Relaxed structures: C18H10Cl2O2S2

In C18H10Cl2O2S2, every S atom was replaced by Se or Te. Each began in the structure of C18H10Cl2O2S2, and the atoms and the lattice relaxed within its symmetry.

C18H10Cl2O2S2 (P21/c), relaxed in HSE06+D3 (VASP):
{"group": "P2_1/c", "cell": {"a": 4.769, "b": 15.999, "c": 10.266, "beta": 95.11}, "sites": [["C", "4e", 0.0803, 0.0143, 0.9538], ["C", "4e", 0.1121, 0.1051, 0.9267], ["C", "4e", 0.2659, 0.2256, 0.3073], ["C", "4e", 0.2966, 0.1167, 0.8222], ["C", "4e", 0.3476, 0.6115, 0.8739], ["C", "4e", 0.375, 0.1922, 0.766], ["C", "4e", 0.3944, 0.0404, 0.7778], ["C", "4e", 0.4252, 0.5363, 0.8203], ["C", "4e", 0.4442, 0.6883, 0.8325], ["Cl", "4e", 0.1304, 0.6103, 0.9979], ["H", "4e", 0.0364, 0.2252, 0.2972], ["H", "4e", 0.3297, 0.2136, 0.4102], ["H", "4e", 0.3409, 0.1755, 0.2477], ["H", "4e", 0.3485, 0.0224, 0.3554], ["H", "4e", 0.3781, 0.7449, 0.8788], ["O", "4e", 0.006, 0.6584, 0.5121], ["S", "4e", 0.2671, 0.5478, 0.3547]]}

C18H10Cl2O2S2 (P21/c), relaxed in rVV10 (our DFT code):
{"group": "P2_1/c", "cell": {"a": 4.688, "b": 15.801, "c": 10.116, "beta": 97.0}, "sites": [["C", "4e", 0.0815, 0.0146, 0.9534], ["C", "4e", 0.1155, 0.1067, 0.9249], ["C", "4e", 0.2705, 0.2217, 0.3039], ["C", "4e", 0.3022, 0.1178, 0.8199], ["C", "4e", 0.3383, 0.6121, 0.8775], ["C", "4e", 0.382, 0.1947, 0.7629], ["C", "4e", 0.401, 0.0398, 0.7753], ["C", "4e", 0.417, 0.5353, 0.8235], ["C", "4e", 0.435, 0.6905, 0.8364], ["Cl", "4e", 0.1194, 0.6105, 0.0048], ["H", "4e", 0.0346, 0.221, 0.29], ["H", "4e", 0.3352, 0.2098, 0.4103], ["H", "4e", 0.3404, 0.0246, 0.3587], ["H", "4e", 0.348, 0.1703, 0.2447], ["H", "4e", 0.3683, 0.7482, 0.8833], ["O", "4e", 0.0045, 0.6621, 0.5145], ["S", "4e", 0.2695, 0.5505, 0.3538]]}

C18H10Cl2O2S2 (P21/c), relaxed in r2SCAN+D4 (our DFT code):
{"group": "P2_1/c", "cell": {"a": 4.685, "b": 15.931, "c": 10.163, "beta": 96.54}, "sites": [["C", "4e", 0.0808, 0.0145, 0.9537], ["C", "4e", 0.113, 0.1056, 0.9259], ["C", "4e", 0.2665, 0.2249, 0.3072], ["C", "4e", 0.2987, 0.1168, 0.8215], ["C", "4e", 0.3438, 0.6119, 0.8746], ["C", "4e", 0.3774, 0.1928, 0.7653], ["C", "4e", 0.3979, 0.0402, 0.777], ["C", "4e", 0.4208, 0.536, 0.8212], ["C", "4e", 0.4407, 0.6891, 0.8334], ["Cl", "4e", 0.1254, 0.6107, 0.0004], ["H", "4e", 0.0323, 0.2249, 0.2961], ["H", "4e", 0.3335, 0.2134, 0.4119], ["H", "4e", 0.3409, 0.1742, 0.2479], ["H", "4e", 0.3437, 0.0229, 0.3565], ["H", "4e", 0.3747, 0.746, 0.8797], ["O", "4e", 0.0062, 0.6595, 0.5137], ["S", "4e", 0.2692, 0.5488, 0.3548]]}

C18H10Cl2O2S2 (P21/c), relaxed in LDA (SIESTA):
{"group": "P2_1/c", "cell": {"a": 4.531, "b": 15.605, "c": 9.747, "beta": 99.12}, "sites": [["C", "4e", 0.0861, 0.0144, 0.9525], ["C", "4e", 0.117, 0.1074, 0.9239], ["C", "4e", 0.2724, 0.2197, 0.3], ["C", "4e", 0.3106, 0.1184, 0.8181], ["C", "4e", 0.3183, 0.6118, 0.8829], ["C", "4e", 0.3912, 0.1966, 0.759], ["C", "4e", 0.3998, 0.5334, 0.8268], ["C", "4e", 0.4122, 0.0384, 0.7743], ["C", "4e", 0.4189, 0.6922, 0.8422], ["Cl", "4e", 0.102, 0.6099, 0.0134], ["H", "4e", 0.0219, 0.2231, 0.2926], ["H", "4e", 0.3189, 0.0289, 0.3641], ["H", "4e", 0.3318, 0.1667, 0.231], ["H", "4e", 0.3471, 0.7483, 0.3927], ["H", "4e", 0.3595, 0.205, 0.4125], ["O", "4e", 0.0113, 0.6629, 0.5147], ["S", "4e", 0.2783, 0.5521, 0.3546]]}

C18H10Cl2O2Se2 (P21/c), relaxed in rVV10 (our DFT code):
{"group": "P2_1/c", "cell": {"a": 4.654, "b": 16.147, "c": 10.323, "beta": 97.13}, "sites": [["C", "4e", 0.0805, 0.0127, 0.9533], ["C", "4e", 0.1223, 0.1014, 0.9214], ["C", "4e", 0.2691, 0.2303, 0.3074], ["C", "4e", 0.3057, 0.1121, 0.8163], ["C", "4e", 0.3391, 0.6121, 0.8805], ["C", "4e", 0.3812, 0.1888, 0.7629], ["C", "4e", 0.4063, 0.0373, 0.7677], ["C", "4e", 0.4144, 0.5357, 0.8305], ["C", "4e", 0.4384, 0.6874, 0.836], ["Cl", "4e", 0.1219, 0.6138, 0.0067], ["H", "4e", 0.0326, 0.2318, 0.3039], ["H", "4e", 0.3285, 0.1795, 0.2454], ["H", "4e", 0.3358, 0.0218, 0.3684], ["H", "4e", 0.3537, 0.2176, 0.4095], ["H", "4e", 0.3764, 0.7451, 0.8799], ["O", "4e", 0.0073, 0.1569, 0.981], ["Se", "4e", 0.2691, 0.5615, 0.3483]]}

C18H10Cl2O2Se2 (P21/c), relaxed in r2SCAN+D3(BJ) (our DFT code):
{"group": "P2_1/c", "cell": {"a": 4.65, "b": 16.171, "c": 10.333, "beta": 96.81}, "sites": [["C", "4e", 0.08, 0.0126, 0.9534], ["C", "4e", 0.12, 0.1011, 0.9221], ["C", "4e", 0.2672, 0.2318, 0.3094], ["C", "4e", 0.3032, 0.1118, 0.8176], ["C", "4e", 0.3425, 0.6118, 0.8781], ["C", "4e", 0.3786, 0.188, 0.7646], ["C", "4e", 0.4039, 0.0376, 0.7694], ["C", "4e", 0.4172, 0.5359, 0.8283], ["C", "4e", 0.4414, 0.6867, 0.8337], ["Cl", "4e", 0.1257, 0.6135, 0.0028], ["H", "4e", 0.032, 0.2331, 0.3048], ["H", "4e", 0.3301, 0.1812, 0.2493], ["H", "4e", 0.3385, 0.021, 0.366], ["H", "4e", 0.3474, 0.2201, 0.4113], ["H", "4e", 0.3791, 0.7438, 0.8773], ["O", "4e", 0.0058, 0.1556, 0.9814], ["Se", "4e", 0.2694, 0.5596, 0.3494]]}

C18H10Cl2O2Se2 (P21/c), relaxed in r2SCAN+D4 (our DFT code):
{"group": "P2_1/c", "cell": {"a": 4.658, "b": 16.245, "c": 10.364, "beta": 96.57}, "sites": [["C", "4e", 0.0799, 0.0126, 0.9535], ["C", "4e", 0.1198, 0.1006, 0.9224], ["C", "4e", 0.2666, 0.2329, 0.3103], ["C", "4e", 0.3025, 0.1114, 0.818], ["C", "4e", 0.3439, 0.6117, 0.8774], ["C", "4e", 0.3776, 0.1872, 0.7653], ["C", "4e", 0.4031, 0.0376, 0.7698], ["C", "4e", 0.4183, 0.5361, 0.8278], ["C", "4e", 0.4427, 0.6861, 0.8329], ["Cl", "4e", 0.1272, 0.6134, 0.002], ["H", "4e", 0.032, 0.2342, 0.3068], ["H", "4e", 0.3285, 0.1825, 0.25], ["H", "4e", 0.3396, 0.0206, 0.3656], ["H", "4e", 0.3479, 0.2212, 0.4116], ["H", "4e", 0.3804, 0.743, 0.8763], ["O", "4e", 0.0059, 0.1548, 0.9819], ["Se", "4e", 0.2692, 0.5591, 0.3495]]}

C18H10Cl2O2Te2 (P21/c), relaxed in rVV10 (our DFT code):
{"group": "P2_1/c", "cell": {"a": 4.146, "b": 17.445, "c": 11.364, "beta": 91.96}, "sites": [["C", "4e", 0.079, 0.0101, 0.9511], ["C", "4e", 0.1283, 0.091, 0.9186], ["C", "4e", 0.2843, 0.249, 0.8218], ["C", "4e", 0.3068, 0.1026, 0.8099], ["C", "4e", 0.346, 0.6115, 0.8945], ["C", "4e", 0.3843, 0.1757, 0.7639], ["C", "4e", 0.4028, 0.0352, 0.7508], ["C", "4e", 0.4216, 0.5389, 0.8512], ["C", "4e", 0.4406, 0.679, 0.8394], ["Cl", "4e", 0.1323, 0.6179, 0.0244], ["H", "4e", 0.0233, 0.2499, 0.3344], ["H", "4e", 0.3427, 0.0122, 0.3968], ["H", "4e", 0.3507, 0.2014, 0.2684], ["H", "4e", 0.3784, 0.7343, 0.8772], ["H", "4e", 0.3978, 0.2453, 0.4102], ["O", "4e", 0.0196, 0.1432, 0.9823], ["Te", "4e", 0.2552, 0.57, 0.3332]]}

C18H10Cl2O2Te2 (P21/c), relaxed in r2SCAN+D3(BJ) (our DFT code):
{"group": "P2_1/c", "cell": {"a": 4.189, "b": 17.473, "c": 11.296, "beta": 92.39}, "sites": [["C", "4e", 0.0781, 0.0099, 0.9514], ["C", "4e", 0.1269, 0.0907, 0.9198], ["C", "4e", 0.2859, 0.2475, 0.8257], ["C", "4e", 0.305, 0.1023, 0.8123], ["C", "4e", 0.3495, 0.6114, 0.8899], ["C", "4e", 0.384, 0.175, 0.7675], ["C", "4e", 0.3992, 0.0355, 0.7534], ["C", "4e", 0.4263, 0.5393, 0.8477], ["C", "4e", 0.4415, 0.6784, 0.8345], ["Cl", "4e", 0.1375, 0.6179, 0.018], ["H", "4e", 0.028, 0.2494, 0.8344], ["H", "4e", 0.3493, 0.0114, 0.3935], ["H", "4e", 0.3594, 0.2031, 0.2747], ["H", "4e", 0.3773, 0.7332, 0.8713], ["H", "4e", 0.3894, 0.2483, 0.4157], ["O", "4e", 0.0194, 0.1418, 0.9829], ["Te", "4e", 0.2533, 0.5681, 0.3341]]}

C18H10Cl2O2Te2 (P21/c), relaxed in r2SCAN+D4 (our DFT code):
{"group": "P2_1/c", "cell": {"a": 4.196, "b": 17.558, "c": 11.33, "beta": 92.07}, "sites": [["C", "4e", 0.0781, 0.0098, 0.9515], ["C", "4e", 0.1268, 0.0902, 0.92], ["C", "4e", 0.2853, 0.2463, 0.8261], ["C", "4e", 0.3046, 0.1018, 0.8126], ["C", "4e", 0.3506, 0.611, 0.8895], ["C", "4e", 0.3831, 0.1742, 0.768], ["C", "4e", 0.399, 0.0354, 0.7537], ["C", "4e", 0.4268, 0.5393, 0.8474], ["C", "4e", 0.4427, 0.6776, 0.8341], ["Cl", "4e", 0.1391, 0.6177, 0.0177], ["H", "4e", 0.0281, 0.2482, 0.836], ["H", "4e", 0.3497, 0.0111, 0.3932], ["H", "4e", 0.3578, 0.2046, 0.2748], ["H", "4e", 0.3789, 0.7322, 0.8709], ["H", "4e", 0.3902, 0.2493, 0.4154], ["O", "4e", 0.0192, 0.1409, 0.9833], ["Te", "4e", 0.2537, 0.5677, 0.3344]]}
